Relaxed structures: Hg2Zn3Se5

In Hg2Zn3Se5, one Zn atom in 9 (site 1 of 3) was replaced by Fe, Ga or Cd. All runs used one cell of 30 atoms, in which the atoms and the lattice relaxed.

Hg2Zn3Se5 (Cm), relaxed in r2SCAN (our DFT code):
{"group": "Cm", "cell": {"a": 7.157, "b": 4.132, "c": 17.277, "beta": 97.97}, "sites": [["Hg", "2a", 0.0041, 0, 0.0138], ["Hg", "2a", 0.0984, 0.5, 0.7944], ["Se", "2a", 0.056, 0, 0.1681], ["Se", "2a", 0.1487, 0.5, 0.9478], ["Se", "2a", 0.2432, 0, 0.7293], ["Se", "2a", 0.3478, 0.5, 0.5428], ["Se", "2a", 0.4518, 0, 0.3552], ["Zn", "2a", 0.1959, 0, 0.5869], ["Zn", "2a", 0.3, 0.5, 0.3998], ["Zn", "2a", 0.404, 0, 0.2119]]}

Hg2Zn3Se5 (Cm), relaxed in PBEsol (our DFT code):
{"group": "Cm", "cell": {"a": 7.113, "b": 4.107, "c": 17.17, "beta": 97.97}, "sites": [["Hg", "2a", 0.4017, 0, 0.2054], ["Hg", "2a", 0.4956, 0.5, 0.9863], ["Se", "2a", 0.0482, 0.5, 0.6447], ["Se", "2a", 0.1521, 0, 0.4568], ["Se", "2a", 0.2567, 0.5, 0.2702], ["Se", "2a", 0.3511, 0, 0.0523], ["Se", "2a", 0.4442, 0.5, 0.8322], ["Zn", "2a", 0.0961, 0.5, 0.7883], ["Zn", "2a", 0.2001, 0, 0.6004], ["Zn", "2a", 0.3042, 0.5, 0.4134]]}

Hg2Zn3Se5 (Cm), relaxed in BEEF-vdW (VASP):
{"group": "Cm", "cell": {"a": 7.312, "b": 4.221, "c": 17.698, "beta": 97.97}, "sites": [["Hg", "2a", 0.004, 0, 0.0144], ["Hg", "2a", 0.0984, 0.5, 0.7941], ["Se", "2a", 0.0561, 0, 0.1687], ["Se", "2a", 0.1483, 0.5, 0.9475], ["Se", "2a", 0.243, 0, 0.7284], ["Se", "2a", 0.3479, 0.5, 0.5425], ["Se", "2a", 0.452, 0, 0.3555], ["Zn", "2a", 0.1958, 0, 0.5861], ["Zn", "2a", 0.3002, 0.5, 0.3999], ["Zn", "2a", 0.4043, 0, 0.2129]]}

Hg2Zn3Se5 (Cm), relaxed in r2SCAN+rVV10 (our DFT code):
{"group": "Cm", "cell": {"a": 7.114, "b": 4.107, "c": 17.208, "beta": 97.96}, "sites": [["Hg", "2a", 0.0043, 0, 0.0142], ["Hg", "2a", 0.0985, 0.5, 0.7947], ["Se", "2a", 0.056, 0, 0.1682], ["Se", "2a", 0.1487, 0.5, 0.9477], ["Se", "2a", 0.2431, 0, 0.729], ["Se", "2a", 0.3478, 0.5, 0.5427], ["Se", "2a", 0.4517, 0, 0.3552], ["Zn", "2a", 0.1958, 0, 0.5867], ["Zn", "2a", 0.3, 0.5, 0.3997], ["Zn", "2a", 0.404, 0, 0.2119]]}

Hg2Zn3Se5 (Cm), relaxed in HISS (our DFT code):
{"group": "Cm", "cell": {"a": 7.149, "b": 4.127, "c": 17.167, "beta": 97.99}, "sites": [["Hg", "2a", 0.0039, 0, 0.0118], ["Hg", "2a", 0.0979, 0.5, 0.7945], ["Se", "2a", 0.0555, 0, 0.1661], ["Se", "2a", 0.1495, 0.5, 0.9483], ["Se", "2a", 0.2438, 0, 0.7319], ["Se", "2a", 0.3479, 0.5, 0.5439], ["Se", "2a", 0.4517, 0, 0.3548], ["Zn", "2a", 0.196, 0, 0.5882], ["Zn", "2a", 0.3, 0.5, 0.3998], ["Zn", "2a", 0.4037, 0, 0.2106]]}

Fe substituting for Zn (site 1 of 3) in Hg2Zn3Se5 (Cm), 1 in 9, spin-polarized, relaxed in r2SCAN (our DFT code):
30
Lattice="-0.0098 7.1626 -0.0085 6.1883 3.5728 -0.0169 -2.0277 -1.1707 -17.1193" pbc="T T T"
Hg 0.019 2.411 -16.889
Hg 4.143 2.392 -16.896
Hg 2.088 5.974 -16.898
Se 4.154 2.398 -14.256
Se 2.084 5.981 -14.257
Se 0.024 2.404 -14.249
Zn 2.091 1.207 -13.5
Zn 0.021 4.789 -13.499
Zn 4.148 4.786 -13.507
Se 4.152 4.788 -11.055
Se 2.098 1.211 -11.048
Se 0.025 4.791 -11.047
Zn 0.036 0.021 -10.287
Zn 2.089 3.597 -10.284
Zn 4.15 7.174 -10.292
Se 0.02 0.012 -7.843
Se 2.082 3.599 -7.829
Se 4.148 7.166 -7.837
Zn 0.014 2.394 -7.078
Fe 4.145 2.393 -7.092
Zn 2.071 5.978 -7.087
Se 4.127 2.383 -4.681
Se 0.009 2.371 -4.638
Se 2.048 5.985 -4.646
Hg 2.093 1.208 -3.492
Hg -0.001 4.758 -3.533
Hg 4.11 4.783 -3.542
Se 2.054 1.186 -0.882
Se -0.018 4.772 -0.91
Se 4.114 4.761 -0.918

Fe substituting for Zn (site 1 of 3) in Hg2Zn3Se5 (Cm), 1 in 9, spin-polarized, relaxed in PBEsol (our DFT code):
30
Lattice="0.0002 7.1063 0.0009 6.1545 3.5533 0.0019 -2.0554 -1.1867 -16.9979" pbc="T T T"
Hg -0.007 2.368 -16.766
Hg 4.107 2.371 -16.758
Hg 2.048 5.916 -16.765
Se -0.005 2.368 -14.146
Se 4.101 2.368 -14.138
Se 2.048 5.919 -14.145
Zn 2.046 1.181 -13.398
Zn -0.001 4.734 -13.394
Zn 4.1 4.738 -13.393
Se 2.046 1.181 -10.954
Se 0.001 4.734 -10.951
Se 4.1 4.741 -10.95
Zn -0.006 -0.003 -10.202
Zn 2.053 3.549 -10.2
Zn 4.1 7.11 -10.199
Se -0.032 -0.019 -7.757
Se 2.077 3.533 -7.754
Se 4.098 7.139 -7.753
Zn -0.005 2.367 -7.024
Fe 4.101 2.368 -7.026
Zn 2.048 5.918 -7.023
Se 4.104 2.369 -4.67
Se -0.002 2.37 -4.593
Se 2.052 5.92 -4.593
Hg 2.058 1.188 -3.491
Hg -0.008 4.742 -3.484
Hg 4.103 4.729 -3.483
Se 2.058 1.188 -0.893
Se -0.005 4.744 -0.888
Se 4.106 4.73 -0.887

Fe substituting for Zn (site 1 of 3) in Hg2Zn3Se5 (Cm), 1 in 9, spin-polarized, relaxed in BEEF-vdW (VASP):
30
Lattice="0.0003 7.3061 0.0013 6.3277 3.6533 0.0027 -2.1149 -1.221 -17.5191" pbc="T T T"
Hg -0.008 2.434 -17.27
Hg 4.223 2.438 -17.266
Hg 2.104 6.082 -17.269
Se -0.005 2.435 -14.562
Se 4.215 2.433 -14.558
Se 2.106 6.084 -14.56
Zn 2.102 1.213 -13.792
Zn -0.003 4.871 -13.787
Zn 4.217 4.868 -13.786
Se 2.102 1.213 -11.289
Se -0.002 4.866 -11.285
Se 4.213 4.872 -11.283
Zn -0.008 -0.004 -10.515
Zn 2.108 3.647 -10.508
Zn 4.212 7.308 -10.507
Se -0.029 -0.017 -8.008
Se 2.129 3.635 -8.004
Se 4.213 7.333 -8.002
Zn -0.005 2.432 -7.241
Fe 4.215 2.434 -7.247
Zn 2.104 6.086 -7.24
Se -0.003 2.436 -4.754
Se 4.22 2.436 -4.833
Se 2.109 6.086 -4.753
Hg 2.113 1.22 -3.606
Hg -0.006 4.874 -3.596
Hg 4.218 4.864 -3.595
Se 2.118 1.223 -0.923
Se -0.004 4.877 -0.917
Se 4.222 4.864 -0.916

Fe substituting for Zn (site 1 of 3) in Hg2Zn3Se5 (Cm), 1 in 9, spin-polarized, relaxed in r2SCAN+rVV10 (our DFT code):
30
Lattice="-0.0106 7.1191 -0.0093 6.1494 3.5504 -0.0186 -2.0113 -1.1612 -17.0524" pbc="T T T"
Hg 0.016 2.406 -16.817
Hg 4.1 2.367 -16.824
Hg 2.081 5.93 -16.826
Se 0.028 2.392 -14.192
Se 4.131 2.385 -14.2
Se 2.075 5.947 -14.202
Zn 4.126 4.759 -13.457
Zn 2.082 1.202 -13.448
Zn 0.025 4.762 -13.448
Se 2.089 1.206 -11.006
Se 0.028 4.765 -11.005
Se 4.13 4.761 -11.015
Zn 4.128 7.132 -10.255
Zn 0.039 0.023 -10.25
Zn 2.08 3.578 -10.246
Se 0.022 0.013 -7.815
Se 2.072 3.581 -7.801
Se 4.127 7.123 -7.81
Zn 0.022 2.379 -7.053
Fe 4.12 2.379 -7.071
Zn 2.061 5.949 -7.062
Se 4.095 2.364 -4.671
Se 0.021 2.35 -4.623
Se 2.035 5.962 -4.633
Hg -0.001 4.729 -3.532
Hg 4.084 4.754 -3.541
Hg 2.086 1.205 -3.443
Se 2.034 1.174 -0.858
Se -0.024 4.739 -0.92
Se 4.081 4.728 -0.929

Ga substituting for Zn (site 1 of 3) in Hg2Zn3Se5 (Cm), 1 in 9, relaxed in r2SCAN (our DFT code) (doubtful: the k-mesh, or the interpolation on it, may be too coarse):
30
Lattice="0.0005 7.1823 -0.0002 6.2208 3.5916 -0.0005 -2.0726 -1.1966 -17.193" pbc="T T T"
Hg -2.045 -1.181 -16.963
Hg -0.019 2.405 -16.947
Hg 2.073 5.964 -16.947
Se -0.003 2.395 -14.29
Se 4.148 2.395 -14.304
Se 2.073 5.983 -14.29
Zn 2.076 1.198 -13.566
Zn -0.003 4.79 -13.557
Zn 4.147 4.785 -13.557
Se 2.08 1.201 -11.096
Se -0.002 4.791 -11.089
Se 4.148 4.785 -11.089
Zn 0.009 0.005 -10.356
Zn 2.07 3.594 -10.354
Zn 4.148 7.178 -10.355
Se 0.046 0.026 -7.881
Se 2.028 3.615 -7.881
Se 4.146 7.131 -7.881
Zn -0.001 2.393 -7.07
Ga 4.148 2.395 -7.123
Zn 2.072 5.985 -7.071
Se -0.003 2.4 -4.653
Se 4.146 2.394 -4.679
Se 2.078 5.98 -4.653
Hg 2.053 1.185 -3.505
Hg 0.017 4.785 -3.495
Hg 4.153 4.804 -3.496
Se 2.095 1.209 -0.888
Se -0.015 4.795 -0.881
Se 4.146 4.772 -0.881

Ga substituting for Zn (site 1 of 3) in Hg2Zn3Se5 (Cm), 1 in 9, relaxed in PBEsol (our DFT code) (doubtful: the k-mesh, or the interpolation on it, may be too coarse):
30
Lattice="0.0011 7.1467 -0.0001 6.1909 3.5743 -0.0002 -2.0632 -1.1912 -17.033" pbc="T T T"
Hg -0.017 2.391 -16.8
Hg 4.152 2.397 -16.811
Hg 2.063 5.937 -16.8
Se -0.003 2.383 -14.166
Se 4.127 2.383 -14.178
Se 2.063 5.953 -14.166
Zn 2.065 1.192 -13.45
Zn -0.002 4.766 -13.441
Zn 4.127 4.762 -13.441
Se 2.071 1.196 -10.994
Se -0.002 4.767 -10.987
Se 4.129 4.761 -10.987
Zn 0.009 0.005 -10.264
Zn 2.06 3.576 -10.263
Zn 4.128 7.143 -10.263
Se 0.052 0.03 -7.8
Se 2.012 3.601 -7.8
Se 4.126 7.089 -7.8
Ga 4.128 2.383 -7.052
Zn -0.001 2.382 -7.003
Zn 2.063 5.955 -7.003
Se -0.004 2.388 -4.592
Se 4.124 2.381 -4.6
Se 2.068 5.95 -4.592
Hg 2.043 1.179 -3.476
Hg 0.017 4.761 -3.466
Hg 4.133 4.781 -3.467
Se 2.082 1.202 -0.875
Se -0.012 4.771 -0.869
Se 4.127 4.75 -0.869

Ga substituting for Zn (site 1 of 3) in Hg2Zn3Se5 (Cm), 1 in 9, relaxed in BEEF-vdW (VASP) (doubtful: the k-mesh, or the interpolation on it, may be too coarse):
30
Lattice="0.0004 7.3431 0.0003 6.3598 3.6719 0.0006 -2.1211 -1.2246 -17.577" pbc="T T T"
Hg -2.092 -1.208 -17.346
Hg -0.022 2.459 -17.321
Hg 2.119 6.095 -17.32
Se -0.002 2.45 -14.599
Se 4.24 2.448 -14.617
Se 2.121 6.116 -14.599
Zn 2.122 1.225 -13.859
Zn -0.005 4.901 -13.848
Zn 4.242 4.889 -13.848
Se 2.126 1.227 -11.341
Se -0.005 4.897 -11.334
Se 4.239 4.89 -11.333
Zn 0.008 0.004 -10.587
Zn 2.114 3.672 -10.584
Zn 4.237 7.338 -10.583
Se 0.038 0.022 -8.061
Se 2.072 3.694 -8.06
Se 4.235 7.29 -8.059
Ga 4.234 2.444 -7.272
Zn -0.005 2.442 -7.237
Zn 2.112 6.118 -7.236
Se 4.239 2.447 -4.777
Se -0.002 2.454 -4.77
Se 2.124 6.115 -4.77
Hg 2.096 1.21 -3.591
Hg 0.023 4.89 -3.583
Hg 4.247 4.918 -3.582
Se 2.144 1.238 -0.907
Se -0.014 4.901 -0.901
Se 4.238 4.881 -0.901

Ga substituting for Zn (site 1 of 3) in Hg2Zn3Se5 (Cm), 1 in 9, relaxed in r2SCAN+rVV10 (our DFT code) (doubtful: the k-mesh, or the interpolation on it, may be too coarse):
30
Lattice="0.0002 7.1373 -0.0003 6.1814 3.5689 -0.0005 -2.0594 -1.189 -17.1258" pbc="T T T"
Hg -2.024 -1.168 -16.89
Hg -0.026 2.393 -16.872
Hg 2.059 5.918 -16.872
Se -0.003 2.38 -14.232
Se 4.122 2.38 -14.248
Se 2.06 5.945 -14.232
Zn 2.063 1.191 -13.516
Zn -0.003 4.76 -13.504
Zn 4.121 4.754 -13.504
Se 2.067 1.194 -11.055
Se -0.002 4.761 -11.046
Se 4.122 4.755 -11.047
Zn 0.009 0.005 -10.317
Zn 2.058 3.571 -10.316
Zn 4.121 7.134 -10.317
Se 0.045 0.026 -7.852
Se 2.016 3.592 -7.853
Se 4.119 7.088 -7.853
Ga 4.122 2.38 -7.1
Zn -0.002 2.379 -7.044
Zn 2.059 5.946 -7.044
Se 4.119 2.378 -4.667
Se -0.004 2.387 -4.638
Se 2.065 5.94 -4.638
Hg 2.039 1.177 -3.489
Hg 0.015 4.758 -3.476
Hg 4.128 4.771 -3.476
Se 2.088 1.205 -0.888
Se 4.119 4.736 -0.878
Se -0.02 4.768 -0.878

Cd substituting for Zn (site 1 of 3) in Hg2Zn3Se5 (Cm), 1 in 9, relaxed in r2SCAN (our DFT code):
30
Lattice="-0.0003 7.1998 0.0009 6.2348 3.5997 0.0018 -2.082 -1.2021 -17.1771" pbc="T T T"
Hg 4.152 2.397 -16.957
Hg 0 2.396 -16.925
Hg 2.075 6.001 -16.924
Se -0.001 2.397 -14.282
Se 4.152 2.397 -14.306
Se 2.075 6 -14.281
Zn 2.083 1.203 -13.55
Zn -0.011 4.803 -13.555
Zn 4.154 4.789 -13.554
Se 2.091 1.207 -11.098
Se -0.018 4.807 -11.101
Se 4.154 4.781 -11.1
Zn 0.016 0.009 -10.352
Zn 2.056 3.61 -10.351
Zn 4.154 7.175 -10.35
Se 0.107 0.062 -7.906
Se 1.966 3.662 -7.905
Se 4.154 7.071 -7.904
Zn -0.003 2.398 -7.103
Cd 4.154 2.398 -7.066
Zn 2.075 5.998 -7.103
Se -0.002 2.396 -4.653
Se 2.074 6 -4.652
Se 4.159 2.401 -4.449
Hg 2.035 1.175 -3.497
Hg 0.045 4.767 -3.494
Hg 4.151 4.855 -3.493
Se 2.079 1.2 -0.866
Se 0.009 4.789 -0.864
Se 4.152 4.813 -0.863

Cd substituting for Zn (site 1 of 3) in Hg2Zn3Se5 (Cm), 1 in 9, relaxed in PBEsol (our DFT code):
30
Lattice="-0.0006 7.1555 0.0011 6.196 3.5772 0.0023 -2.07 -1.1951 -17.0681" pbc="T T T"
Hg 0.005 2.377 -16.819
Hg 4.118 2.377 -16.847
Hg 2.061 5.972 -16.818
Se -0.001 2.382 -14.196
Se 4.125 2.382 -14.22
Se 2.062 5.963 -14.195
Zn 2.069 1.195 -13.465
Zn -0.011 4.772 -13.472
Zn 4.127 4.76 -13.471
Se 2.077 1.199 -11.024
Se -0.018 4.777 -11.029
Se 4.127 4.751 -11.027
Zn 0.014 0.008 -10.29
Zn 2.044 3.587 -10.288
Zn 4.128 7.132 -10.287
Se 0.104 0.06 -7.851
Se 1.955 3.638 -7.849
Se 4.127 7.03 -7.848
Zn -0.003 2.383 -7.057
Zn 2.061 5.961 -7.056
Cd 4.127 2.383 -7.03
Se -0.002 2.382 -4.611
Se 2.061 5.963 -4.61
Se 4.133 2.386 -4.423
Hg 2.026 1.17 -3.472
Hg 0.039 4.741 -3.47
Hg 4.125 4.819 -3.469
Se 2.061 1.19 -0.862
Se 0.013 4.758 -0.861
Se 4.126 4.788 -0.859

Cd substituting for Zn (site 1 of 3) in Hg2Zn3Se5 (Cm), 1 in 9, relaxed in BEEF-vdW (VASP):
30
Lattice="0.0004 7.3554 0.0015 6.3705 3.678 0.003 -2.1297 -1.2296 -17.5931" pbc="T T T"
Hg 4.243 2.45 -17.355
Hg 0 2.447 -17.322
Hg 2.119 6.132 -17.32
Se -0.003 2.449 -14.615
Se 4.239 2.448 -14.64
Se 2.119 6.128 -14.613
Zn 2.124 1.226 -13.861
Zn -0.014 4.908 -13.863
Zn 4.244 4.889 -13.861
Se 2.131 1.231 -11.362
Se -0.022 4.908 -11.363
Se 4.24 4.882 -11.362
Zn 0.013 0.008 -10.602
Zn 2.095 3.685 -10.6
Zn 4.239 7.327 -10.598
Se 0.107 0.062 -8.103
Se 2.008 3.74 -8.101
Se 4.243 7.225 -8.1
Zn -0.003 2.448 -7.289
Cd 4.243 2.45 -7.253
Zn 2.119 6.128 -7.288
Se -0.001 2.451 -4.78
Se 2.123 6.129 -4.779
Se 4.251 2.454 -4.576
Hg 2.082 1.202 -3.591
Hg 0.046 4.876 -3.584
Hg 4.246 4.957 -3.582
Se 2.126 1.227 -0.893
Se 0.012 4.893 -0.888
Se 4.244 4.919 -0.887

Cd substituting for Zn (site 1 of 3) in Hg2Zn3Se5 (Cm), 1 in 9, relaxed in r2SCAN+rVV10 (our DFT code):
30
Lattice="-0.0003 7.1562 0.001 6.1969 3.5778 0.002 -2.0697 -1.195 -17.106" pbc="T T T"
Hg 4.128 2.383 -16.883
Hg -0.001 2.382 -16.846
Hg 2.062 5.965 -16.845
Se -0.001 2.383 -14.22
Se 4.126 2.382 -14.248
Se 2.063 5.964 -14.219
Zn 2.071 1.196 -13.495
Zn -0.012 4.774 -13.5
Zn 4.128 4.759 -13.499
Se 2.078 1.2 -11.052
Se -0.018 4.778 -11.056
Se 4.128 4.752 -11.055
Zn 0.015 0.008 -10.312
Zn 2.045 3.587 -10.31
Zn 4.129 7.133 -10.309
Se 0.106 0.061 -7.877
Se 1.954 3.639 -7.875
Se 4.128 7.029 -7.874
Zn -0.003 2.383 -7.078
Zn 2.062 5.962 -7.077
Cd 4.128 2.383 -7.032
Se -0.003 2.381 -4.64
Se 2.06 5.964 -4.639
Se 4.135 2.387 -4.427
Hg 2.019 1.166 -3.479
Hg 0.048 4.734 -3.474
Hg 4.124 4.831 -3.473
Se 2.068 1.194 -0.865
Se 0.009 4.759 -0.862
Se 4.126 4.784 -0.861

Cd substituting for Zn (site 1 of 3) in Hg2Zn3Se5 (Cm), 1 in 9, relaxed in HISS (our DFT code):
30
Lattice="0.0007 7.187 0.0001 6.2251 3.594 0.0002 -2.0755 -1.1983 -17.0648" pbc="T T T"
Hg 0.004 2.393 -16.853
Hg 4.146 2.394 -16.874
Hg 2.075 5.993 -16.853
Se 0.001 2.394 -14.225
Se 4.147 2.394 -14.243
Se 2.074 5.991 -14.224
Zn 2.08 1.201 -13.483
Zn -0.007 4.794 -13.488
Zn 4.149 4.784 -13.488
Se 2.088 1.206 -11.031
Se -0.014 4.799 -11.034
Se 4.149 4.775 -11.033
Zn 0.018 0.011 -10.282
Zn 2.056 3.605 -10.281
Zn 4.151 7.165 -10.281
Se 0.105 0.06 -7.834
Se 1.97 3.654 -7.834
Se 4.15 7.066 -7.834
Zn 0 2.396 -7.03
Cd 4.15 2.396 -7.011
Zn 2.076 5.99 -7.029
Se 0.001 2.394 -4.573
Se 2.074 5.991 -4.573
Se 4.152 2.397 -4.4
Hg 2.042 1.179 -3.473
Hg 0.038 4.768 -3.473
Hg 4.149 4.836 -3.473
Se 2.071 1.196 -0.852
Se 0.007 4.782 -0.853
Se 4.146 4.802 -0.853
